Relaxed structures: Cd3Zn2S2Se3

Films of Cd3Zn2S2Se3 with (010) faces were cut to different thicknesses. Each has the bulk's composition, and bare surfaces. Indices refer to the conventional cell of the ordered crystal (Cm). The in-plane lattice was held at the bulk's, and all atoms relaxed.

The (010) surface of Cd3Zn2S2Se3 (Cm), 4.2 Å film, relaxed in PBE (Quantum ESPRESSO):
20
Lattice="20.7447 0.0002 0 -0.0237 5.9315 0 0 0 15.0826" pbc="T T F"
Se 12.492 4.38 5.916
Se 8.144 4.375 6.016
Se 16.874 4.138 6.278
S 3.877 4.14 6.622
Cd 10.339 3.195 6.812
S 0.026 4.121 6.849
Cd 14.542 3.159 6.989
Cd 6.131 3.187 7.205
Zn 12.395 0.233 7.511
Zn 18.766 3.178 7.468
Zn 8.406 0.212 7.615
Zn 2.011 3.199 7.572
Cd 16.515 0.221 7.878
Cd 4.182 0.193 8.094
S 10.41 1.156 8.233
Cd 20.723 0.23 8.27
S 14.261 1.174 8.461
Se 6.514 1.173 8.805
Se 18.528 1.41 9.067
Se 2.132 1.414 9.167

The (010) surface of Cd3Zn2S2Se3 (Cm), 6.2 Å film, relaxed in PBE (Quantum ESPRESSO):
30
Lattice="20.7447 0.0002 0 -0.0237 5.9315 0 0 0 17.1652" pbc="T T F"
Se 16.777 4.367 6.242
S 0.006 4.329 6.409
S 3.899 4.366 6.366
Se 8.261 4.547 6.377
Se 12.466 4.519 6.395
Cd 6.061 3.221 6.845
Cd 10.352 3.08 6.915
Cd 14.595 3.089 6.882
Zn 1.97 3.296 6.925
Zn 18.805 3.263 6.923
S 10.404 1.146 8.583
Se 6.328 1.231 8.583
S 14.405 1.199 8.583
Se 2.056 1.501 8.583
Se 18.652 1.48 8.583
Cd 4.072 5.679 8.583
Zn 8.391 5.701 8.583
Zn 12.41 5.72 8.583
Cd 16.54 5.682 8.583
Cd 20.712 5.729 8.583
Zn 1.97 3.296 10.24
Zn 18.805 3.263 10.242
Cd 10.352 3.08 10.25
Cd 14.595 3.089 10.283
Cd 6.061 3.221 10.32
S 0.006 4.329 10.756
S 3.899 4.366 10.799
Se 8.261 4.547 10.788
Se 12.466 4.519 10.77
Se 16.777 4.367 10.924

The (010) surface of Cd3Zn2S2Se3 (Cm), 8.3 Å film, relaxed in PBE (Quantum ESPRESSO):
40
Lattice="20.7447 0.0002 0 -0.0237 5.9315 0 0 0 19.2478" pbc="T T F"
Se 16.835 4.317 6.211
Se 8.231 4.588 6.227
Se 12.478 4.577 6.23
S 3.856 4.309 6.405
S 0.02 4.251 6.536
Cd 10.35 3.227 6.919
Cd 14.583 3.205 6.939
Cd 6.078 3.288 6.925
Zn 18.799 3.243 7.123
Zn 1.981 3.245 7.152
Zn 8.389 5.866 8.316
Zn 12.393 5.901 8.295
Cd 16.527 5.812 8.38
S 10.396 1.255 8.487
Cd 4.083 5.732 8.489
Se 6.326 1.294 8.612
S 14.386 1.288 8.562
Cd 20.714 5.747 8.58
Se 2.063 1.502 8.835
Se 18.662 1.498 8.799
Se 8.278 4.464 10.449
Se 12.423 4.467 10.413
Se 16.687 4.26 10.636
Cd 10.354 2.782 10.668
S 4.002 4.253 10.686
Cd 14.467 2.767 10.759
S 0.011 4.22 10.761
Cd 6.166 2.846 10.868
Zn 18.773 2.9 10.932
Zn 2.033 2.935 10.953
Zn 8.438 0.277 12.125
Zn 12.366 0.28 12.096
Cd 4.222 0.239 12.309
Cd 16.462 0.322 12.323
Cd 20.735 0.262 12.329
S 10.404 1.286 12.712
S 14.24 1.343 12.843
Se 6.475 1.351 13.037
Se 2.117 1.611 13.018
Se 18.615 1.622 13.021
